Relaxed structures: SnPtS4

Films of SnPtS4 with (110) faces were cut to different thicknesses. Each has the bulk's composition, and bare surfaces. Indices refer to the conventional cell of the ordered crystal (Imma). On the cubic axes of the simpler crystal in which Sn and Pt aren't told apart, (110) is of the type {100}. The in-plane lattice was held at the bulk's, and all atoms relaxed.

The (110) surface of SnPtS4 (Imma), 5.1 Å film, relaxed in PBEsol (Quantum ESPRESSO):
12
Lattice="7.1756 0.0004 0 -0.0685 7.1753 0 0 0 15.8897" pbc="T T F"
S 3.36 3.532 6.405
S 0.174 0.151 6.499
Pt 1.79 1.878 6.729
S 0.088 3.434 6.654
S 3.413 0.186 6.84
Sn 1.701 5.268 6.928
Sn 6.907 0.112 8.961
S 1.809 1.775 9.05
Pt 3.516 0.168 9.16
S 5.02 5.656 9.236
S 1.737 5.711 9.391
S 5.155 1.754 9.484

The (110) surface of SnPtS4 (Imma), 7.6 Å film, relaxed in PBEsol (Quantum ESPRESSO):
18
Lattice="7.1756 0.0004 0 -0.0685 7.1753 0 0 0 18.4383" pbc="T T F"
S 3.305 3.519 6.319
S 0.14 0.154 6.651
S 0.057 3.471 6.697
S 3.406 0.153 6.818
Pt 1.753 1.888 6.777
Sn 1.688 5.301 6.894
S 1.829 1.77 9.053
S 5.127 1.83 9.061
Pt 3.484 0.103 9.219
Sn 7.072 0.103 9.219
S 1.773 5.551 9.378
S 5.071 5.611 9.385
Sn 5.212 2.08 11.545
S 3.562 0.053 11.621
S 6.843 3.91 11.741
Pt 5.146 5.493 11.661
S 6.829 0.052 11.787
S 3.595 3.862 12.119

The (110) surface of SnPtS4 (Imma), 10.2 Å film, relaxed in PBEsol (Quantum ESPRESSO):
24
Lattice="7.1756 0.0004 0 -0.0685 7.1753 0 0 0 20.987" pbc="T T F"
S 3.283 3.561 6.225
S 0.151 0.231 6.634
S 0.056 3.525 6.741
Pt 1.768 1.951 6.798
Sn 1.684 5.364 6.836
S 3.422 0.212 6.865
S 1.777 1.764 9.074
Sn 7.011 0.084 9.2
S 5.117 1.823 9.204
Pt 3.45 0.116 9.257
S 1.744 5.56 9.314
S 5.05 5.592 9.347
S 3.473 7.154 11.64
S 3.473 3.848 11.673
Pt 5.188 5.502 11.73
S 6.947 0.01 11.783
Sn 5.191 1.887 11.787
S 6.853 3.845 11.913
S 5.284 5.474 14.122
S 1.455 2.14 14.246
Sn 3.278 3.786 14.151
Pt 7.04 3.837 14.189
S 5.335 2.204 14.353
S 1.459 5.367 14.762
